Relaxed structures: Ni2P

In Ni2P, every Ni atom was replaced by Mn, Fe or Pt. Each began in the structure of Ni2P, and the atoms and the lattice relaxed within its symmetry.

Ni2P (I4/mcm), unstable to distortion according to a learned potential, relaxed in PBEsol (GPAW):
{"group": "I4/mcm", "cell": {"a": 5.043, "c": 5.319}, "sites": [["Ni", "8h", 0.183, 0.317, 0.5], ["P", "4a", 0, 0, 0.25]]}

Ni2P (I4/mcm), unstable to distortion according to a learned potential, relaxed in SCAN+rVV10 (VASP):
{"group": "I4/mcm", "cell": {"a": 5.021, "c": 5.355}, "sites": [["Ni", "8h", 0.1878, 0.3122, 0.5], ["P", "4a", 0, 0, 0.25]]}

Ni2P (I4/mcm), unstable to distortion according to a learned potential, relaxed in LDA (SIESTA):
{"group": "I4/mcm", "cell": {"a": 5.043, "c": 5.133}, "sites": [["Ni", "8h", 0.1774, 0.3226, 0.5], ["P", "4a", 0, 0, 0.25]]}

Mn2P (I4/mcm), relaxed in PBEsol (GPAW):
{"group": "I4/mcm", "cell": {"a": 5.159, "c": 4.796}, "sites": [["Mn", "8h", 0.163, 0.337, 0.5], ["P", "4a", 0, 0, 0.25]]}

Mn2P (I4/mcm), relaxed in SCAN+rVV10 (VASP):
{"group": "I4/mcm", "cell": {"a": 5.097, "c": 4.846}, "sites": [["Mn", "8h", 0.167, 0.333, 0.5], ["P", "4a", 0, 0, 0.25]]}

Fe2P (I4/mcm), spin-polarized, relaxed in r2SCAN (VASP):
{"group": "I4/mcm", "cell": {"a": 5.168, "c": 4.903}, "sites": [["Fe", "8h", 0.1708, 0.3292, 0.5], ["P", "4a", 0, 0, 0.25]]}

Fe2P (I4/mcm), spin-polarized, relaxed in PBEsol (GPAW):
{"group": "I4/mcm", "cell": {"a": 5.142, "c": 4.911}, "sites": [["Fe", "8h", 0.1704, 0.3296, 0.5], ["P", "4a", 0, 0, 0.25]]}

Fe2P (I4/mcm), spin-polarized, relaxed in SCAN+rVV10 (VASP):
{"group": "I4/mcm", "cell": {"a": 5.114, "c": 4.938}, "sites": [["Fe", "8h", 0.1725, 0.3275, 0.5], ["P", "4a", 0, 0, 0.25]]}

Pt2P (P4/mmm), unstable to distortion according to a learned potential, relaxed in PBEsol (GPAW):
{"group": "P4/mmm", "cell": {"a": 3.814, "c": 3.231}, "sites": [["P", "1b", 0, 0, 0.5], ["Pt", "2f", 0, 0.5, 0]]}

Pt2P (P4/mmm), unstable to distortion according to a learned potential, relaxed in SCAN+rVV10 (VASP):
{"group": "P4/mmm", "cell": {"a": 3.763, "c": 3.236}, "sites": [["P", "1b", 0, 0, 0.5], ["Pt", "2f", 0, 0.5, 0]]}

Pt2P (P4/mmm), unstable to distortion according to a learned potential, relaxed in LDA (SIESTA):
{"group": "P4/mmm", "cell": {"a": 3.787, "c": 3.226}, "sites": [["P", "1b", 0, 0, 0.5], ["Pt", "2f", 0, 0.5, 0]]}

Pt2P (I4/mcm), held on the lattice of Ni2P, relaxed in r2SCAN (VASP):
{"group": "I4/mcm", "cell": {"a": 5.035, "c": 5.44}, "sites": [["P", "4a", 0, 0, 0.25], ["Pt", "8h", 0.1773, 0.3227, 0.5]]}

Pt2P (I4/mcm), held on the lattice of Ni2P, relaxed in PBEsol (GPAW):
{"group": "I4/mcm", "cell": {"a": 5.044, "c": 5.317}, "sites": [["P", "4a", 0, 0, 0.25], ["Pt", "8h", 0.1749, 0.3251, 0.5]]}

Pt2P (I4/mcm), held on the lattice of Ni2P, relaxed in SCAN+rVV10 (VASP) (doubtful: a control may not isolate what it is meant to, or may not be quite as described):
{"group": "I4/mcm", "cell": {"a": 5.068, "c": 5.183}, "sites": [["P", "4a", 0, 0, 0.25], ["Pt", "8h", 0.1741, 0.3259, 0.5]]}
